Relaxed structures: CaThF6

In CaThF6, every Ca atom was replaced by Sr, Cd or Ba. Each began in the structure of CaThF6, and the atoms and the lattice relaxed within its symmetry.

CaThF6 (Fm-3m), relaxed in PBEsol:
{"group": "Fm-3m", "cell": {"a": 8.945}, "sites": [["Ca", "4a", 0, 0, 0], ["F", "24e", 0, 0, 0.2513], ["Th", "4b", 0, 0, 0.5]]}

CaThF6 (Fm-3m), relaxed in r2SCAN+D3(BJ):
{"group": "Fm-3m", "cell": {"a": 8.966}, "sites": [["Ca", "4a", 0, 0, 0], ["F", "24e", 0, 0, 0.2507], ["Th", "4b", 0, 0, 0.5]]}

CaThF6 (Fm-3m), relaxed in HSE06:
{"group": "Fm-3m", "cell": {"a": 8.994}, "sites": [["Ca", "4a", 0, 0, 0], ["F", "24e", 0, 0, 0.2519], ["Th", "4b", 0, 0, 0.5]]}

CaThF6 (Fm-3m), relaxed in HISS:
{"group": "Fm-3m", "cell": {"a": 8.991}, "sites": [["Ca", "4a", 0, 0, 0], ["F", "24e", 0, 0, 0.2516], ["Th", "4b", 0, 0, 0.5]]}

SrThF6 (Fm-3m), relaxed in PBEsol:
{"group": "Fm-3m", "cell": {"a": 9.26}, "sites": [["F", "24e", 0, 0, 0.2597], ["Sr", "4a", 0, 0, 0], ["Th", "4b", 0, 0, 0.5]]}

SrThF6 (Fm-3m), relaxed in r2SCAN+D3(BJ):
{"group": "Fm-3m", "cell": {"a": 9.294}, "sites": [["F", "24e", 0, 0, 0.2594], ["Sr", "4a", 0, 0, 0], ["Th", "4b", 0, 0, 0.5]]}

SrThF6 (Fm-3m), relaxed in HSE06:
{"group": "Fm-3m", "cell": {"a": 9.313}, "sites": [["F", "24e", 0, 0, 0.2603], ["Sr", "4a", 0, 0, 0], ["Th", "4b", 0, 0, 0.5]]}

SrThF6 (Fm-3m), relaxed in HISS:
{"group": "Fm-3m", "cell": {"a": 9.308}, "sites": [["F", "24e", 0, 0, 0.26], ["Sr", "4a", 0, 0, 0], ["Th", "4b", 0, 0, 0.5]]}

CdThF6 (Fm-3m), relaxed in PBEsol:
{"group": "Fm-3m", "cell": {"a": 8.885}, "sites": [["Cd", "4a", 0, 0, 0], ["F", "24e", 0, 0, 0.25], ["Th", "4b", 0, 0, 0.5]]}

CdThF6 (Fm-3m), relaxed in r2SCAN+D3(BJ):
{"group": "Fm-3m", "cell": {"a": 8.901}, "sites": [["Cd", "4a", 0, 0, 0], ["F", "24e", 0, 0, 0.2492], ["Th", "4b", 0, 0, 0.5]]}

CdThF6 (Fm-3m), relaxed in HSE06:
{"group": "Fm-3m", "cell": {"a": 8.93}, "sites": [["Cd", "4a", 0, 0, 0], ["F", "24e", 0, 0, 0.2504], ["Th", "4b", 0, 0, 0.5]]}

CdThF6 (Fm-3m), relaxed in HISS:
{"group": "Fm-3m", "cell": {"a": 8.916}, "sites": [["Cd", "4a", 0, 0, 0], ["F", "24e", 0, 0, 0.2497], ["Th", "4b", 0, 0, 0.5]]}

BaThF6 (Fm-3m), relaxed in r2SCAN:
{"group": "Fm-3m", "cell": {"a": 9.673}, "sites": [["Ba", "4a", 0, 0, 0], ["F", "24e", 0, 0, 0.2686], ["Th", "4b", 0, 0, 0.5]]}

BaThF6 (Fm-3m), relaxed in PBEsol:
{"group": "Fm-3m", "cell": {"a": 9.598}, "sites": [["Ba", "4a", 0, 0, 0], ["F", "24e", 0, 0, 0.2681], ["Th", "4b", 0, 0, 0.5]]}

BaThF6 (Fm-3m), relaxed in r2SCAN+D3(BJ):
{"group": "Fm-3m", "cell": {"a": 9.655}, "sites": [["Ba", "4a", 0, 0, 0], ["F", "24e", 0, 0, 0.2683], ["Th", "4b", 0, 0, 0.5]]}

BaThF6 (Fm-3m), relaxed in HSE06:
{"group": "Fm-3m", "cell": {"a": 9.665}, "sites": [["Ba", "4a", 0, 0, 0], ["F", "24e", 0, 0, 0.269], ["Th", "4b", 0, 0, 0.5]]}

BaThF6 (Fm-3m), relaxed in HISS:
{"group": "Fm-3m", "cell": {"a": 9.666}, "sites": [["Ba", "4a", 0, 0, 0], ["F", "24e", 0, 0, 0.2689], ["Th", "4b", 0, 0, 0.5]]}

CdThF6 (Fm-3m), held on the lattice of CaThF6, relaxed in r2SCAN:
{"group": "Fm-3m", "cell": {"a": 8.982}, "sites": [["Cd", "4a", 0, 0, 0], ["F", "24e", 0, 0, 0.2501], ["Th", "4b", 0, 0, 0.5]]}

CdThF6 (Fm-3m), held on the lattice of CaThF6, relaxed in PBEsol:
{"group": "Fm-3m", "cell": {"a": 8.945}, "sites": [["Cd", "4a", 0, 0, 0], ["F", "24e", 0, 0, 0.2507], ["Th", "4b", 0, 0, 0.5]]}

CdThF6 (Fm-3m), held on the lattice of CaThF6, relaxed in r2SCAN+D3(BJ):
{"group": "Fm-3m", "cell": {"a": 8.966}, "sites": [["Cd", "4a", 0, 0, 0], ["F", "24e", 0, 0, 0.2499], ["Th", "4b", 0, 0, 0.5]]}

CdThF6 (Fm-3m), held on the lattice of CaThF6, relaxed in HSE06:
{"group": "Fm-3m", "cell": {"a": 8.994}, "sites": [["Cd", "4a", 0, 0, 0], ["F", "24e", 0, 0, 0.2512], ["Th", "4b", 0, 0, 0.5]]}

CdThF6 (Fm-3m), held on the lattice of CaThF6, relaxed in HISS:
{"group": "Fm-3m", "cell": {"a": 8.991}, "sites": [["Cd", "4a", 0, 0, 0], ["F", "24e", 0, 0, 0.2506], ["Th", "4b", 0, 0, 0.5]]}
